Computed properties of Ba2MgAu (Amm2)

The starting structure is a calculated one from the Alexandria database (agm003169983).

How was it computed?
r2SCAN: meta-GGA DFT (our DFT code), gave the structure
HSE06: hybrid DFT (our DFT code), relaxed for itself

Computing times, on virtual CPUs of a shared AMD EPYC server
Method | k-points | One run
r2SCAN (our DFT code) | 8×9×9 | 2 min on 1 CPU
r2SCAN+SOC (our DFT code) | 8×9×9 | 1.8 min on 2 CPUs
OFR2 (VASP) | 8×9×9 | not given
mBEEF (VASP) | 8×9×9 | not given
HSE06 (our DFT code) | 7×7×7 | 53 s on 6 CPUs
One run is the wall time to compute the 4-atom cell from scratch, at fixed geometry with those k-points, plus any analysis of its bands, orbitals and charges, which differs between methods.

The plasma energy is the unscreened one, from the bands' slopes on the Fermi surface, which was sampled on a fine grid of its own, and not on the k-mesh. It is not the plasmon's energy, which is shifted by transitions between bands. Among metals that have been measured, Drude fits to optical data mostly come within 10% of such values for simple and noble metals. They are up to about 40% lower for transition metals and their compounds, and lower still for strongly correlated ones. The mean over directions is a root mean square. Spin-orbit coupling can matter with Au: in tests on metals with 5d elements, it lowered the plasma energy by 5% typically and 17% at most. The resistivity is only the part that phonons cause in a perfect, ordered crystal, by the Boltzmann equation with harmonic phonons and no thermal expansion. In tests, half of 74 compounds measured 1.1 to 2 times r2SCAN's value, or 1.2 to 2.1 times PBEsol's, in part from their defects. A quarter measured more, carbides often several times as much, and a few about a third less than was computed. Spin-orbit coupling is left out, and can matter with Au: in tests with Ta, W, Re, Ir and Pt, leaving it out put the resistivity 4 to 36% low. The mean over directions is the inverse of the mean conductivity, and is near a polycrystal's value. HSE06 tends to make a metal's bands too wide and its moments too large, so a GGA is often nearer to measurement.

Where are the atoms?
The crystal is orthorhombic (Amm2). Its primitive cell in extended XYZ format, in Å:
4
Lattice="4.8445 0 0 0 2.5029 6.3534 0 -2.5029 6.3534" pbc="T T T"
Mg 0 0 3.856
Ba 0 0 12.703
Ba 2.422 0 9.068
Au 2.422 0 5.23

What does the calculation predict?
Property | Method and value
Formation energy (eV/atom) | r2SCAN gives −0.392, HSE06 gives −0.367
Volume per atom (Å³) | r2SCAN gives 38.52, HSE06 gives 39.79
Resistivity from phonons at 300 K (mean over directions), in μΩ cm | r2SCAN gives 70.1
Drude plasma energy (mean over directions), in eV | r2SCAN gives 2.82

It has no band gap in r2SCAN. It has none in HSE06 either. Local-orbital LDA in the program SIESTA disagrees on the volume per atom, giving 34.18 Å³. LDA in the program Quantum ESPRESSO disagrees on the volume per atom, giving 34.46 Å³.

What is known of its stability?
At 0 K, r2SCAN finds no imaginary vibration in a supercell of 48 atoms.